Crystal record: KAgTe (P63/mmc)

The starting structure is a calculated one, made by putting other elements into a structure from the Materials Project or the Crystallography Open Database and relaxing it with the learned potential PET-OMat.

Method
The geometry is from PBEsol (Quantum ESPRESSO, 50 Ry cutoff) under symmetry constraints. Single-point runs followed with the hybrid HSE06 (VASP) and all-electron LDA+SOC (FLEUR). Values from the machine-learned potential SevenNet-0 follow a separate relaxation.

Computing times, on virtual CPUs of a shared Intel Xeon server
Method | k-points | One run
PBEsol (Quantum ESPRESSO) | 6×6×3 | 4.7 min on 1 CPU
LDA+SOC (FLEUR) | 6×6×3 | not given
r2SCAN (VASP) | 6×6×3 | not given
MVS (VASP) | 6×6×3 | not given
HSE06 (VASP) | 4×4×2 | not given
HSEsol (VASP) | 4×4×2 | not given
SevenNet-0 | n/a | under 1 s on 1 CPU
One run is the wall time to compute the 6-atom cell from scratch, at fixed geometry with those k-points, plus any analysis of its bands, orbitals and charges, which differs between methods.

Structure
The crystal is hexagonal (P63/mmc). Its primitive cell in extended XYZ format, in Å:
6
Lattice="4.7375 0 0 -2.3688 4.1028 0 0 0 9.5441" pbc="T T T"
K 0 0 0
K 0 0 4.772
Ag 0 2.735 2.386
Ag 2.369 1.368 7.158
Te 0 2.735 7.158
Te 2.369 1.368 2.386

Properties
Property | Method and value
Band gap (eV) | PBEsol gives 0.45, HSE06 gives 1.42, LDA+SOC gives 0.15
Formation energy (eV/atom) | PBEsol gives −0.599, SevenNet-0 gives −0.689
Volume per atom (Å³) | PBEsol gives 30.92, SevenNet-0 gives 33.58
Bulk modulus (GPa) | PBEsol gives 27, SevenNet-0 gives 20
Harmonic-mean electron mass (m_e) | PBEsol gives 0.062
Harmonic-mean hole mass (m_e) | PBEsol gives 0.11
Shear modulus (GPa) | PBEsol gives 16, SevenNet-0 gives 9

In PBEsol the gap is direct; the valence edge is mainly Te p and Ag d; the conduction edge is mainly Ag s and Te s. MVS in the program VASP disagrees on the harmonic-mean electron mass, giving 0.186 m_e.

Stability
At 0 K, PBEsol finds no imaginary vibration at the zone centre.